Relaxed structures: InGa2PAs2

Films of InGa2PAs2 with (100) faces were cut to different thicknesses. Each has the bulk's composition, and bare surfaces. Indices refer to the conventional cell of the ordered crystal (Imm2). The in-plane lattice was held at the bulk's, and all atoms relaxed.

InGa2PAs2 (Imm2), relaxed in r2SCAN (VASP):
{"group": "Imm2", "cell": {"a": 4.058, "b": 12.142, "c": 5.758}, "sites": [["As", "4d", 0, 0.1742, 0.7371], ["Ga", "4d", 0, 0.3355, 0.9947], ["In", "2a", 0, 0, 0.0102], ["P", "2b", 0, 0.5, 0.776]]}

InGa2PAs2 (Imm2), relaxed in PBEsol (VASP):
{"group": "Imm2", "cell": {"a": 4.051, "b": 12.117, "c": 5.741}, "sites": [["As", "4d", 0, 0.1741, 0.7373], ["Ga", "4d", 0, 0.3357, 0.9947], ["In", "2a", 0, 0, 0.0105], ["P", "2b", 0, 0.5, 0.7754]]}

The (100) surface of InGa2PAs2 (Imm2), 4.1 Å film, relaxed in r2SCAN (VASP):
12
Lattice="12.1429 0 0 0 5.7581 0 0 0 15.0259" pbc="T T F"
As 3.893 4.177 6.202
As 8.25 4.177 6.202
P 0 3.958 6.422
In 6.071 3.094 7.147
Ga 1.991 3.093 7.257
Ga 10.152 3.093 7.257
Ga 4.08 0.214 7.769
Ga 8.063 0.214 7.769
In 0 0.215 7.879
P 6.071 1.079 8.604
As 2.179 1.298 8.824
As 9.964 1.298 8.824

The (100) surface of InGa2PAs2 (Imm2), 4.1 Å film, relaxed in PBEsol (VASP):
12
Lattice="12.1167 0 0 0 5.7413 0 0 0 15.0259" pbc="T T F"
As 3.885 4.16 6.186
As 8.232 4.16 6.186
P 0 3.947 6.409
In 6.058 3.087 7.155
Ga 1.985 3.088 7.269
Ga 10.132 3.088 7.269
Ga 4.073 0.217 7.757
Ga 8.044 0.217 7.757
In 0 0.217 7.871
P 6.058 1.077 8.617
As 2.173 1.289 8.839
As 9.943 1.289 8.839

The (100) surface of InGa2PAs2 (Imm2), 6.1 Å film, relaxed in r2SCAN (VASP):
18
Lattice="12.1429 0 0 0 5.7581 0 0 0 17.0517" pbc="T T F"
P 0 4.175 6.269
As 3.921 4.418 6.278
As 8.222 4.418 6.278
In 6.071 3.019 6.805
Ga 1.965 3.117 6.878
Ga 10.177 3.117 6.878
P 6.071 1.103 8.526
As 2.118 1.308 8.526
As 10.025 1.308 8.526
In 0 5.484 8.526
Ga 4.084 5.524 8.526
Ga 8.059 5.524 8.526
In 6.071 3.019 10.246
Ga 1.965 3.117 10.174
Ga 10.177 3.117 10.174
P 0 4.175 10.782
As 3.921 4.418 10.774
As 8.222 4.418 10.774

The (100) surface of InGa2PAs2 (Imm2), 6.1 Å film, relaxed in PBEsol (VASP):
18
Lattice="12.1167 0 0 0 5.7413 0 0 0 17.0517" pbc="T T F"
P 0 4.172 6.259
As 3.912 4.415 6.273
As 8.205 4.415 6.273
In 6.058 3.02 6.825
Ga 1.958 3.111 6.894
Ga 10.159 3.111 6.894
P 6.058 1.098 8.526
As 2.111 1.288 8.526
As 10.006 1.288 8.526
In 0 5.439 8.526
Ga 4.081 5.493 8.526
Ga 8.036 5.493 8.526
In 6.058 3.02 10.227
Ga 1.958 3.111 10.158
Ga 10.159 3.111 10.158
P 0 4.172 10.793
As 3.912 4.415 10.778
As 8.205 4.415 10.778

The (100) surface of InGa2PAs2 (Imm2), 8.1 Å film, relaxed in r2SCAN (VASP):
24
Lattice="12.1429 0 0 0 5.7581 0 0 0 19.0776" pbc="T T F"
As 3.904 4.42 6.243
As 8.239 4.42 6.243
P 0 4.161 6.272
In 6.071 3.109 6.906
Ga 1.968 3.159 6.982
Ga 10.175 3.159 6.982
In 0 5.556 8.418
Ga 4.074 5.645 8.381
Ga 8.069 5.645 8.381
P 6.071 1.165 8.521
As 2.112 1.374 8.608
As 10.031 1.374 8.608
As 3.96 4.253 10.47
As 8.183 4.253 10.47
P 0 4.044 10.557
In 6.071 2.677 10.659
Ga 1.998 2.765 10.697
Ga 10.145 2.765 10.697
Ga 4.103 0.28 12.096
Ga 8.04 0.28 12.096
In 0 0.23 12.172
P 6.071 1.282 12.805
As 2.167 1.541 12.835
As 9.976 1.541 12.835

The (100) surface of InGa2PAs2 (Imm2), 8.1 Å film, relaxed in PBEsol (VASP):
24
Lattice="12.1167 0 0 0 5.7413 0 0 0 19.0776" pbc="T T F"
As 3.897 4.41 6.237
As 8.219 4.41 6.237
P 0 4.163 6.267
In 6.058 3.109 6.94
Ga 1.959 3.16 7.003
Ga 10.158 3.16 7.003
In 0 5.531 8.424
Ga 4.066 5.618 8.381
Ga 8.051 5.618 8.381
P 6.058 1.155 8.531
As 2.107 1.363 8.616
As 10.01 1.363 8.616
P 0 4.025 10.547
As 3.952 4.234 10.461
As 8.165 4.234 10.461
Ga 1.992 2.747 10.697
In 6.058 2.661 10.654
Ga 10.124 2.747 10.697
In 0 0.239 12.137
Ga 4.099 0.289 12.075
Ga 8.018 0.289 12.075
P 6.058 1.293 12.811
As 2.161 1.54 12.84
As 9.956 1.54 12.84
